Hexagonal TaCu5 from first principles

This crystal was modelled from WCu5 (P6322; itself made from MoAl5 by substitution) by replacing W by Ta.

How was it computed?
r2SCAN: meta-GGA DFT (VASP), gave the structure
PBE: plane-wave DFT (Quantum ESPRESSO), relaxed for itself

Computing times, on virtual CPUs of a shared server
Method | k-points | One run
r2SCAN (VASP) | 8×8×4 | not given
r2SCAN (GPAW) | 8×8×4 | 1.8 min on 6 CPUs
PBE (Quantum ESPRESSO) | 8×8×4 | not given
rSCAN (GPAW) | 8×8×4 | 4.6 min on 4 CPUs
One run is the wall time to compute the 12-atom cell from scratch, at fixed geometry with those k-points, plus any analysis of its bands, orbitals and charges, which differs between methods.

The density of states is a broadened average over interpolated bands, and can be 20% or more from the value at the Fermi level itself. A review of the runs doubts the density of states, as the average over energy may be far from the value at the Fermi level itself, and can even change the other way.

What does the calculation predict?
Formation energy (eV/atom): r2SCAN gives 0.184, PBE gives 0.156
Volume per atom (Å³): r2SCAN gives 12.70, PBE gives 13.01
Density of states within 0.4 eV of E_F (states/eV per atom): r2SCAN gives 0.52, PBE gives 0.56

It has no band gap in r2SCAN, and the states at the Fermi level are mainly Cu d and Ta d.

What is known of its stability?
At 0 K, the machine-learned potential PET-MAD-S 1.6 finds no imaginary vibration in a supercell of 48 atoms. In r2SCAN it is unstable against its elements.

Where are the atoms?
The crystal is hexagonal (P6322). Its primitive cell in JSON:
{"lattice_angstrom": [[4.5123, 0.0, 0.0], [-2.2561, 3.9078, 0.0], [0.0, 0.0, 8.6412]], "species": ["Cu", "Cu", "Cu", "Cu", "Cu", "Cu", "Cu", "Cu", "Cu", "Cu", "Ta", "Ta"], "fractional": [[0.6773, 0.0, 0.0], [0.0, 0.6773, 0.0], [0.6773, 0.6773, 0.5], [0.0, 0.0, 0.75], [0.3227, 0.0, 0.5], [0.6667, 0.3333, 0.25], [0.3227, 0.3227, 0.0], [0.0, 0.0, 0.25], [0.3333, 0.6667, 0.75], [0.0, 0.3227, 0.5], [0.3333, 0.6667, 0.25], [0.6667, 0.3333, 0.75]]}